Relaxed structures: LiBiO3

In LiBiO3, a fraction x of the Li atoms was replaced by K. Every composition used one cell of 10 atoms with 2 of these sites, and the atoms and the lattice relaxed.

LiBiO3 (R-3c), relaxed in AM05 (Quantum ESPRESSO):
{"group": "R-3c", "cell": {"a": 5.418, "c": 14.272}, "sites": [["Bi", "6b", 0, 0, 0], ["Li", "6a", 0, 0, 0.25], ["O", "18e", 0, 0.3547, 0.25]]}

LiBiO3 (R-3c), relaxed in r2SCAN (VASP):
{"group": "R-3c", "cell": {"a": 5.401, "c": 14.298}, "sites": [["Bi", "6b", 0, 0, 0], ["Li", "6a", 0, 0, 0.25], ["O", "18e", 0, 0.3534, 0.75]]}

LiBiO3 (R-3c), relaxed in PBEsol+D3 (SIESTA):
{"group": "R-3c", "cell": {"a": 5.456, "c": 14.153}, "sites": [["Bi", "6b", 0, 0, 0], ["Li", "6a", 0, 0, 0.25], ["O", "18e", 0, 0.3472, 0.25]]}

KLiBi2O6 (R32), unstable to distortion according to a learned potential, relaxed in AM05 (Quantum ESPRESSO):
{"group": "R32", "cell": {"a": 5.763, "c": 14.308}, "sites": [["Bi", "6c", 0, 0, 0.2515], ["K", "3b", 0, 0, 0.5], ["Li", "3a", 0, 0, 0], ["O", "9d", 0, 0.3791, 0], ["O", "9e", 0, 0.5686, 0.5]]}

KLiBi2O6 (R32), unstable to distortion according to a learned potential, relaxed in r2SCAN (VASP):
{"group": "R32", "cell": {"a": 5.753, "c": 14.315}, "sites": [["Bi", "6c", 0, 0, 0.2516], ["K", "3b", 0, 0, 0.5], ["Li", "3a", 0, 0, 0], ["O", "9d", 0, 0.3789, 0], ["O", "9e", 0, 0.5671, 0.5]]}

KLiBi2O6 (R32), unstable to distortion according to a learned potential, relaxed in PBEsol+D3 (SIESTA):
{"group": "R32", "cell": {"a": 5.803, "c": 14.246}, "sites": [["Bi", "6c", 0, 0, 0.252], ["K", "3b", 0, 0, 0.5], ["Li", "3a", 0, 0, 0], ["O", "9d", 0, 0.3692, 0], ["O", "9e", 0, 0.579, 0.5]]}

KBiO3 (R-3c), relaxed in AM05 (Quantum ESPRESSO):
{"group": "R-3c", "cell": {"a": 5.981, "c": 14.394}, "sites": [["Bi", "6b", 0, 0, 0], ["K", "6a", 0, 0, 0.25], ["O", "18e", 0, 0.4472, 0.75]]}

KBiO3 (R-3c), relaxed in PBEsol+D3 (SIESTA):
{"group": "R-3c", "cell": {"a": 6.025, "c": 14.366}, "sites": [["Bi", "6b", 0, 0, 0], ["K", "6a", 0, 0, 0.25], ["O", "18e", 0, 0.4342, 0.75]]}
